Monoclinic Cd6STe5 from first principles

This crystal was modelled from Zn6STe5 (Cm; itself made from ZnTe by substitution) by replacing Zn by Cd.

The geometry is from PBE (VASP, 450 eV cutoff) under symmetry constraints. Single-point runs followed with the hybrid HSE06@PBE (GPAW). Values from the machine-learned potential PET-OMat-S follow a separate relaxation.

Computing times, on virtual CPUs of a shared server
Method | k-points | One run
PBE (VASP) | 6×6×3 | not given
HSE06@PBE (GPAW) | 3×3×2 | 5.9 min on 4 CPUs
PET-OMat-S | n/a | under 1 s on 1 CPU
One run is the wall time to compute the 12-atom cell from scratch, at fixed geometry with those k-points, plus any analysis of its bands, orbitals and charges, which differs between methods.

Spin-orbit coupling is left out of the properties listed below, though the crystal holds Te. The formation energy's elemental references include the S8 molecule.

data_Cd6STe5
_symmetry_space_group_name_H-M 'Cm'
_symmetry_Int_Tables_number 8
_cell_length_a 17.029
_cell_length_b 4.598
_cell_length_c 10.955
_cell_angle_alpha 90
_cell_angle_beta 105.65
_cell_angle_gamma 90
loop_
_atom_site_label
_atom_site_fract_x
_atom_site_fract_y
_atom_site_fract_z
S1 0.0148 0 0.6541
Cd1 0.5562 0 0.1148
Cd2 0.5978 0 0.7138
Cd3 0.8968 0 0.7647
Cd4 0.9479 0 0.4117
Cd5 0.2222 0 0.4447
Cd6 0.2803 0 0.0504
Te1 0.6784 0 0.9809
Te2 0.7332 0 0.6009
Te3 0.0666 0 0.2692
Te4 0.3496 0 0.3226
Te5 0.4062 0 0.9221

Property | Method and value
Band gap (eV) | PBE gives 0.43, HSE06@PBE gives 1.10
Formation energy (eV/atom) | PBE gives −0.466, PET-OMat-S gives −0.474
Volume per atom (Å³) | PBE gives 34.42, PET-OMat-S gives 34.50
Bulk modulus (GPa) | PET-OMat-S gives 37
Harmonic-mean electron mass (m_e) | PBE gives 0.059
Harmonic-mean hole mass (m_e) | PBE gives 0.16

In PBE the gap is direct; the valence edge is mainly Te p; the conduction edge is mainly Cd s and Te s.

At 0 K, PET-OMat-S finds no imaginary vibration in a supercell of 48 atoms.